Relaxed structures: SrCa3O4

In SrCa3O4, every Ca atom was replaced by Mg, Zn or Cd. Each began in the structure of SrCa3O4, and the atoms and the lattice relaxed within its symmetry.

SrCa3O4 (Pm-3m), relaxed in HSE06 (our DFT code):
{"group": "Pm-3m", "cell": {"a": 4.901}, "sites": [["Ca", "3c", 0, 0.5, 0.5], ["O", "1b", 0.5, 0.5, 0.5], ["O", "3d", 0, 0, 0.5], ["Sr", "1a", 0, 0, 0]]}

SrCa3O4 (Pm-3m), relaxed in AM05 (VASP):
{"group": "Pm-3m", "cell": {"a": 4.891}, "sites": [["Ca", "3c", 0, 0.5, 0.5], ["O", "1b", 0.5, 0.5, 0.5], ["O", "3d", 0, 0, 0.5], ["Sr", "1a", 0, 0, 0]]}

SrCa3O4 (Pm-3m), relaxed in OFR2 (VASP):
{"group": "Pm-3m", "cell": {"a": 4.88}, "sites": [["Ca", "3c", 0, 0.5, 0.5], ["O", "1b", 0.5, 0.5, 0.5], ["O", "3d", 0, 0, 0.5], ["Sr", "1a", 0, 0, 0]]}

SrMg3O4 (Pm-3m), unstable to distortion according to a learned potential, relaxed in HSE06 (our DFT code):
{"group": "Pm-3m", "cell": {"a": 4.558}, "sites": [["Mg", "3c", 0, 0.5, 0.5], ["O", "1b", 0.5, 0.5, 0.5], ["O", "3d", 0, 0, 0.5], ["Sr", "1a", 0, 0, 0]]}

SrMg3O4 (Pm-3m), unstable to distortion according to a learned potential, relaxed in AM05 (VASP):
{"group": "Pm-3m", "cell": {"a": 4.573}, "sites": [["Mg", "3c", 0, 0.5, 0.5], ["O", "1b", 0.5, 0.5, 0.5], ["O", "3d", 0, 0, 0.5], ["Sr", "1a", 0, 0, 0]]}

SrMg3O4 (Pm-3m), unstable to distortion according to a learned potential, relaxed in OFR2 (VASP):
{"group": "Pm-3m", "cell": {"a": 4.555}, "sites": [["Mg", "3c", 0, 0.5, 0.5], ["O", "1b", 0.5, 0.5, 0.5], ["O", "3d", 0, 0, 0.5], ["Sr", "1a", 0, 0, 0]]}

SrMg3O4 (Pm-3m), unstable to distortion according to a learned potential, relaxed in vdW-DF-C09 (SIESTA):
{"group": "Pm-3m", "cell": {"a": 4.587}, "sites": [["Mg", "3c", 0, 0.5, 0.5], ["O", "1b", 0.5, 0.5, 0.5], ["O", "3d", 0, 0, 0.5], ["Sr", "1a", 0, 0, 0]]}

SrZn3O4 (Pm-3m), unstable to distortion according to a learned potential, relaxed in PBEsol (our DFT code):
{"group": "Pm-3m", "cell": {"a": 4.547}, "sites": [["O", "1b", 0.5, 0.5, 0.5], ["O", "3d", 0, 0, 0.5], ["Sr", "1a", 0, 0, 0], ["Zn", "3c", 0, 0.5, 0.5]]}

SrZn3O4 (Pm-3m), unstable to distortion according to a learned potential, relaxed in r2SCAN (our DFT code):
{"group": "Pm-3m", "cell": {"a": 4.56}, "sites": [["O", "1b", 0.5, 0.5, 0.5], ["O", "3d", 0, 0, 0.5], ["Sr", "1a", 0, 0, 0], ["Zn", "3c", 0, 0.5, 0.5]]}

SrZn3O4 (Pm-3m), unstable to distortion according to a learned potential, relaxed in AM05 (VASP):
{"group": "Pm-3m", "cell": {"a": 4.565}, "sites": [["O", "1b", 0.5, 0.5, 0.5], ["O", "3d", 0, 0, 0.5], ["Sr", "1a", 0, 0, 0], ["Zn", "3c", 0, 0.5, 0.5]]}

SrZn3O4 (Pm-3m), unstable to distortion according to a learned potential, relaxed in OFR2 (VASP):
{"group": "Pm-3m", "cell": {"a": 4.561}, "sites": [["O", "1b", 0.5, 0.5, 0.5], ["O", "3d", 0, 0, 0.5], ["Sr", "1a", 0, 0, 0], ["Zn", "3c", 0, 0.5, 0.5]]}

SrZn3O4 (Pm-3m), unstable to distortion according to a learned potential, relaxed in vdW-DF-C09 (SIESTA):
{"group": "Pm-3m", "cell": {"a": 4.566}, "sites": [["O", "1b", 0.5, 0.5, 0.5], ["O", "3d", 0, 0, 0.5], ["Sr", "1a", 0, 0, 0], ["Zn", "3c", 0, 0.5, 0.5]]}

SrCd3O4 (Pm-3m), relaxed in HSE06 (our DFT code):
{"group": "Pm-3m", "cell": {"a": 4.82}, "sites": [["Cd", "3c", 0, 0.5, 0.5], ["O", "1b", 0.5, 0.5, 0.5], ["O", "3d", 0, 0, 0.5], ["Sr", "1a", 0, 0, 0]]}

SrCd3O4 (Pm-3m), relaxed in AM05 (VASP):
{"group": "Pm-3m", "cell": {"a": 4.826}, "sites": [["Cd", "3c", 0, 0.5, 0.5], ["O", "1b", 0.5, 0.5, 0.5], ["O", "3d", 0, 0, 0.5], ["Sr", "1a", 0, 0, 0]]}

SrCd3O4 (Pm-3m), relaxed in OFR2 (VASP):
{"group": "Pm-3m", "cell": {"a": 4.819}, "sites": [["Cd", "3c", 0, 0.5, 0.5], ["O", "1b", 0.5, 0.5, 0.5], ["O", "3d", 0, 0, 0.5], ["Sr", "1a", 0, 0, 0]]}

SrCd3O4 (Pm-3m), relaxed in vdW-DF-C09 (SIESTA):
{"group": "Pm-3m", "cell": {"a": 4.821}, "sites": [["Cd", "3c", 0, 0.5, 0.5], ["O", "1b", 0.5, 0.5, 0.5], ["O", "3d", 0, 0, 0.5], ["Sr", "1a", 0, 0, 0]]}

SrCd3O4 (Pm-3m), held on the lattice of SrCa3O4, relaxed in HSE06 (our DFT code):
{"group": "Pm-3m", "cell": {"a": 4.901}, "sites": [["Cd", "3c", 0, 0.5, 0.5], ["O", "1b", 0.5, 0.5, 0.5], ["O", "3d", 0, 0, 0.5], ["Sr", "1a", 0, 0, 0]]}

SrCd3O4 (Pm-3m), held on the lattice of SrCa3O4, relaxed in PBEsol (our DFT code):
{"group": "Pm-3m", "cell": {"a": 4.871}, "sites": [["Cd", "3c", 0, 0.5, 0.5], ["O", "1b", 0.5, 0.5, 0.5], ["O", "3d", 0, 0, 0.5], ["Sr", "1a", 0, 0, 0]]}

SrCd3O4 (Pm-3m), held on the lattice of SrCa3O4, relaxed in r2SCAN (our DFT code):
{"group": "Pm-3m", "cell": {"a": 4.901}, "sites": [["Cd", "3c", 0, 0.5, 0.5], ["O", "1b", 0.5, 0.5, 0.5], ["O", "3d", 0, 0, 0.5], ["Sr", "1a", 0, 0, 0]]}

SrCd3O4 (Pm-3m), held on the lattice of SrCa3O4, relaxed in AM05 (VASP):
{"group": "Pm-3m", "cell": {"a": 4.891}, "sites": [["Cd", "3c", 0, 0.5, 0.5], ["O", "1b", 0.5, 0.5, 0.5], ["O", "3d", 0, 0, 0.5], ["Sr", "1a", 0, 0, 0]]}

SrCd3O4 (Pm-3m), held on the lattice of SrCa3O4, relaxed in OFR2 (VASP):
{"group": "Pm-3m", "cell": {"a": 4.88}, "sites": [["Cd", "3c", 0, 0.5, 0.5], ["O", "1b", 0.5, 0.5, 0.5], ["O", "3d", 0, 0, 0.5], ["Sr", "1a", 0, 0, 0]]}

SrCd3O4 (Pm-3m), held on the lattice of SrCa3O4, relaxed in vdW-DF-C09 (SIESTA):
{"group": "Pm-3m", "cell": {"a": 4.881}, "sites": [["Cd", "3c", 0, 0.5, 0.5], ["O", "1b", 0.5, 0.5, 0.5], ["O", "3d", 0, 0, 0.5], ["Sr", "1a", 0, 0, 0]]}
